Relaxed structures: Mo3S4Se2

Sheets with different numbers of (001) layers were taken from layered Mo3S4Se2, stacked as in the bulk. Indices refer to the conventional cell of the ordered crystal (Cm). On the hexagonal axes of the simpler crystal in which S and Se aren't told apart, (001) is of the type {0001}. Each sheet stands free in vacuum, and its atoms and in-plane lattice relaxed.

Mo3S4Se2 (Cm), relaxed in PBE+D3(BJ):
{"group": "Cm", "cell": {"a": 16.592, "b": 3.196, "c": 6.399, "beta": 106.67}, "sites": [["Mo", "2a", 0.0005, 0, 0.0041], ["Mo", "2a", 0.1685, 0.5, 0.0066], ["Mo", "2a", 0.3329, 0, 0.0068], ["S", "2a", 0.1396, 0, 0.256], ["S", "2a", 0.2505, 0.5, 0.7536], ["S", "2a", 0.3066, 0.5, 0.2611], ["S", "2a", 0.4726, 0, 0.2542], ["Se", "2a", 0.0822, 0, 0.7259], ["Se", "2a", 0.4126, 0, 0.7257]]}

A sheet of Mo3S4Se2 (Cm), 2 layers, relaxed in PBE+D3(BJ):
18
Lattice="8.4477 -0.0001 0 -0.6044 3.1379 0 0 0 22.4122" pbc="T T F"
Se 0.632 1.749 6.469
Se 6.009 2.785 6.473
S 3.62 0.697 6.654
Mo 0 0 8.177
Mo 5.414 1.043 8.199
Mo 2.433 2.096 8.204
S 0.6 1.743 9.717
S 6.035 2.789 9.729
S 3.625 0.698 9.765
Se 2.431 2.095 12.651
Se 7.812 3.132 12.655
S 5.422 1.044 12.825
Mo 1.803 0.347 14.355
Mo 7.213 1.389 14.374
Mo 4.234 2.443 14.376
S 5.421 1.044 15.942
S 2.404 2.09 15.898
S 7.838 3.137 15.904
